Relaxed structures: Ni2Ga2Si

In Ni2Ga2Si, every Si atom was replaced by Sn or Pb. Each began in the structure of Ni2Ga2Si, and the atoms and the lattice relaxed within its symmetry.

Ni2Ga2Si (P-3m1), relaxed in PBEsol (our DFT code):
{"group": "P-3m1", "cell": {"a": 3.913, "c": 4.888}, "sites": [["Ga", "2d", "1/3", "2/3", 0.363], ["Ni", "2d", "1/3", "2/3", 0.8617], ["Si", "1a", 0, 0, 0]]}

Ni2Ga2Si (P-3m1), relaxed in LDA (VASP):
{"group": "P-3m1", "cell": {"a": 3.881, "c": 4.84}, "sites": [["Ga", "2d", "1/3", "2/3", 0.363], ["Ni", "2d", "1/3", "2/3", 0.861], ["Si", "1a", 0, 0, 0]]}

Ni2Ga2Si (P-3m1), relaxed in SCAN+rVV10 (VASP):
{"group": "P-3m1", "cell": {"a": 3.889, "c": 4.858}, "sites": [["Ga", "2d", "1/3", "2/3", 0.3628], ["Ni", "2d", "1/3", "2/3", 0.861], ["Si", "1a", 0, 0, 0]]}

Ni2Ga2Si (P-3m1), relaxed in HSE06 (our DFT code):
{"group": "P-3m1", "cell": {"a": 3.92, "c": 4.901}, "sites": [["Ga", "2d", "1/3", "2/3", 0.361], ["Ni", "2d", "1/3", "2/3", 0.8607], ["Si", "1a", 0, 0, 0]]}

Ni2Ga2Pb (P-3m1), unstable to distortion according to a learned potential, relaxed in PBEsol (our DFT code):
{"group": "P-3m1", "cell": {"a": 4.366, "c": 4.839}, "sites": [["Ga", "2d", "1/3", "2/3", 0.3691], ["Ni", "2d", "1/3", "2/3", 0.856], ["Pb", "1a", 0, 0, 0]]}

Ni2Ga2Pb (P-3m1), unstable to distortion according to a learned potential, relaxed in LDA (VASP):
{"group": "P-3m1", "cell": {"a": 4.319, "c": 4.796}, "sites": [["Ga", "2d", "1/3", "2/3", 0.3686], ["Ni", "2d", "1/3", "2/3", 0.8547], ["Pb", "1a", 0, 0, 0]]}

Ni2Ga2Pb (P-3m1), unstable to distortion according to a learned potential, relaxed in SCAN+rVV10 (VASP):
{"group": "P-3m1", "cell": {"a": 4.333, "c": 4.818}, "sites": [["Ga", "2d", "1/3", "2/3", 0.3691], ["Ni", "2d", "1/3", "2/3", 0.8543], ["Pb", "1a", 0, 0, 0]]}

Ni2Ga2Pb (P-3m1), unstable to distortion according to a learned potential, relaxed in HSE06 (our DFT code):
{"group": "P-3m1", "cell": {"a": 4.368, "c": 4.877}, "sites": [["Ga", "2d", "1/3", "2/3", 0.3687], ["Ni", "2d", "1/3", "2/3", 0.8552], ["Pb", "1a", 0, 0, 0]]}
